Relaxed structures: TaS2

Sheets with different numbers of (0001) layers were taken from layered TaS2, stacked as in the bulk. Each sheet stands free in vacuum, and its atoms and in-plane lattice relaxed.

A sheet of TaS2 (R3m), 1 layer, relaxed in PBE+D3(BJ):
3
Lattice="3.3447 0 0 -1.6723 2.8966 0 0 0 16.0976" pbc="T T F"
S 0 1.931 6.507
Ta 0 0 8.049
S 1.672 0.966 9.59

A sheet of TaS2 (R3m), 2 layers, relaxed in PBE+D3(BJ):
6
Lattice="3.3215 0 0 -1.6607 2.8765 0 0 0 21.9466" pbc="T T F"
S 0 1.918 6.492
Ta 0 0 8.048
S 1.661 0.959 9.59
S 0 1.918 12.337
Ta 1.661 0.959 13.898
S 0 1.918 15.456

A sheet of TaS2 (R3m), 3 layers, relaxed in PBE+D3(BJ):
9
Lattice="3.3239 0 0 -1.662 2.8786 0 0 0 27.7123" pbc="T T F"
S 0 1.919 6.503
Ta 0 0 8.058
S 1.662 0.96 9.599
S 0 1.919 12.335
Ta 1.662 0.96 13.893
S 0 1.919 15.443
S 0 0 18.114
Ta 1.662 0.96 19.655
S 0 1.919 21.21

A sheet of TaS2 (R3m), 4 layers, relaxed in PBE+D3(BJ):
12
Lattice="3.3186 0 0 -1.6593 2.874 0 0 0 33.5612" pbc="T T F"
S 0 1.916 6.491
Ta 0 0 8.049
S 1.659 0.958 9.592
S 0 1.916 12.326
Ta 1.659 0.958 13.887
S 0 1.916 15.437
S 0 0 18.112
Ta 1.659 0.958 19.659
S 0 1.916 21.208
S 0 0 23.961
Ta 0 1.916 25.523
S 0 0 27.082
